Relaxed structures: Pb2ZrHfO6

In Pb2ZrHfO6, every Pb atom was replaced by Ge, Sn or Ba. Each began in the structure of Pb2ZrHfO6, and the atoms and the lattice relaxed within its symmetry.

Ba2ZrHfO6 (P4/mmm), held on the lattice of Pb2ZrHfO6, relaxed in PBE (VASP):
{"group": "P4/mmm", "cell": {"a": 4.169, "c": 8.342}, "sites": [["Ba", "2g", 0, 0, 0.2509], ["Hf", "1d", 0.5, 0.5, 0.5], ["O", "2e", 0, 0.5, 0.5], ["O", "2f", 0, 0.5, 0], ["O", "2h", 0.5, 0.5, 0.2516], ["Zr", "1c", 0.5, 0.5, 0]]}
